Tetragonal Mn3Ru3In2C2 from first principles

Mn3Ru3In2C2 was derived from Mn3Ru3In2C2 (P-4m2; itself made from Mn3GaC by substitution) by rearranging the Mn and Ru atoms into a pattern of space group P4mm.

Quantum ESPRESSO relaxed the cell in PBEsol, with GBRV 1.5 ultrasoft PBEsol pseudopotentials, cutoffs of 50 Ry for the orbitals and 400 Ry for the density, and Gaussian smearing of 0.1 eV. That geometry also served for r2SCAN (VASP). A copy was also relaxed with the machine-learned potential MACE-MPA-0.

Computing times, on virtual CPUs of a shared server
Method | k-points | One run
PBEsol (Quantum ESPRESSO) | 8×8×4 | 2.6 min on 16 CPUs
r2SCAN (VASP) | 8×8×4 | not given
MACE-MPA-0 | n/a | under 1 s on 1 CPU
One run is the wall time to compute the 10-atom cell from scratch, at fixed geometry with those k-points, plus any analysis of its bands, orbitals and charges, which differs between methods.

The formation energy's elemental references include diamond-cubic C and antiferromagnetic fcc Mn. The spins were started parallel, and another order may lie lower.

The crystal is tetragonal (P4mm). Its primitive cell in extended XYZ format, in Å:
10
Lattice="4.0178 0 0 0 4.0178 0 0 0 7.886" pbc="T T T"
C 2.009 2.009 1.827
C 2.009 2.009 5.89
Mn 2.009 2.009 7.838
Mn 2.009 0 1.896
Mn 0 2.009 1.896
Ru 0 2.009 5.903
Ru 2.009 2.009 3.8
Ru 2.009 0 5.903
In 0 0 7.83
In 0 0 3.929

Formation energy (eV/atom): PBEsol gives 0.004, MACE-MPA-0 gives 0.021
Spin moment per atom (μB): PBEsol gives 0.71, r2SCAN gives 0.85
Volume per atom (Å³): PBEsol gives 12.73, MACE-MPA-0 gives 13.36
Bulk modulus (GPa): MACE-MPA-0 gives 172

It has no band gap in PBEsol, and the states at the Fermi level are mainly Mn d and Ru d.

At 0 K, MACE-MPA-0 finds no imaginary vibration in a supercell of 40 atoms. In PBEsol another ordering, of space group Pmmm, lies 13 meV/atom lower.